Relaxed structures: CsAgC2

In CsAgC2, every Cs atom was replaced by Na, K or Rb. Each began in the structure of CsAgC2, and the atoms and the lattice relaxed within its symmetry.

CsAgC2 (P42/mmc), relaxed in PBEsol (GPAW):
{"group": "P4_2/mmc", "cell": {"a": 5.235, "c": 8.501}, "sites": [["Ag", "2b", 0.5, 0.5, 0], ["C", "4k", 0.1192, 0.5, 0.5], ["Cs", "2e", 0, 0, 0.25]]}

CsAgC2 (P42/mmc), relaxed in LDA (VASP):
{"group": "P4_2/mmc", "cell": {"a": 5.195, "c": 8.059}, "sites": [["Ag", "2b", 0.5, 0.5, 0], ["C", "4k", 0.1195, 0.5, 0.5], ["Cs", "2e", 0, 0, 0.25]]}

NaAgC2 (P42/mmc), unstable to distortion according to a learned potential, relaxed in LDA (VASP):
{"group": "P4_2/mmc", "cell": {"a": 5.127, "c": 6.137}, "sites": [["Ag", "2b", 0.5, 0.5, 0], ["C", "4k", 0.1207, 0.5, 0.5], ["Na", "2e", 0, 0, 0.25]]}

NaAgC2 (P42/mmc), unstable to distortion according to a learned potential, relaxed in r2SCAN (VASP):
{"group": "P4_2/mmc", "cell": {"a": 5.197, "c": 6.453}, "sites": [["Ag", "2b", 0.5, 0.5, 0], ["C", "4k", 0.1192, 0.5, 0.5], ["Na", "2e", 0, 0, 0.25]]}

KAgC2 (P42/mmc), relaxed in PBEsol (GPAW):
{"group": "P4_2/mmc", "cell": {"a": 5.2, "c": 7.088}, "sites": [["Ag", "2b", 0.5, 0.5, 0], ["C", "4k", 0.1198, 0.5, 0.5], ["K", "2e", 0, 0, 0.25]]}

KAgC2 (P42/mmc), relaxed in LDA (VASP):
{"group": "P4_2/mmc", "cell": {"a": 5.161, "c": 6.7}, "sites": [["Ag", "2b", 0.5, 0.5, 0], ["C", "4k", 0.12, 0.5, 0.5], ["K", "2e", 0, 0, 0.25]]}

KAgC2 (P42/mmc), relaxed in r2SCAN (VASP):
{"group": "P4_2/mmc", "cell": {"a": 5.236, "c": 7.2}, "sites": [["Ag", "2b", 0.5, 0.5, 0], ["C", "4k", 0.1185, 0.5, 0.5], ["K", "2e", 0, 0, 0.25]]}

RbAgC2 (P42/mmc), relaxed in PBEsol (GPAW):
{"group": "P4_2/mmc", "cell": {"a": 5.218, "c": 7.701}, "sites": [["Ag", "2b", 0.5, 0.5, 0], ["C", "4k", 0.1195, 0.5, 0.5], ["Rb", "2e", 0, 0, 0.25]]}

RbAgC2 (P42/mmc), relaxed in LDA (VASP):
{"group": "P4_2/mmc", "cell": {"a": 5.179, "c": 7.218}, "sites": [["Ag", "2b", 0.5, 0.5, 0], ["C", "4k", 0.1197, 0.5, 0.5], ["Rb", "2e", 0, 0, 0.25]]}

RbAgC2 (P42/mmc), relaxed in r2SCAN (VASP):
{"group": "P4_2/mmc", "cell": {"a": 5.254, "c": 7.804}, "sites": [["Ag", "2b", 0.5, 0.5, 0], ["C", "4k", 0.1181, 0.5, 0.5], ["Rb", "2e", 0, 0, 0.25]]}

RbAgC2 (P42/mmc), held on the lattice of CsAgC2, relaxed in PBEsol (GPAW):
{"group": "P4_2/mmc", "cell": {"a": 5.235, "c": 8.501}, "sites": [["Ag", "2b", 0.5, 0.5, 0], ["C", "4k", 0.1193, 0.5, 0.5], ["Rb", "2e", 0, 0, 0.25]]}

RbAgC2 (P42/mmc), held on the lattice of CsAgC2, relaxed in LDA (VASP):
{"group": "P4_2/mmc", "cell": {"a": 5.195, "c": 8.057}, "sites": [["Ag", "2b", 0.5, 0.5, 0], ["C", "4k", 0.1196, 0.5, 0.5], ["Rb", "2e", 0, 0, 0.25]]}

RbAgC2 (P42/mmc), held on the lattice of CsAgC2, relaxed in r2SCAN (VASP):
{"group": "P4_2/mmc", "cell": {"a": 5.273, "c": 8.707}, "sites": [["Ag", "2b", 0.5, 0.5, 0], ["C", "4k", 0.118, 0.5, 0.5], ["Rb", "2e", 0, 0, 0.25]]}
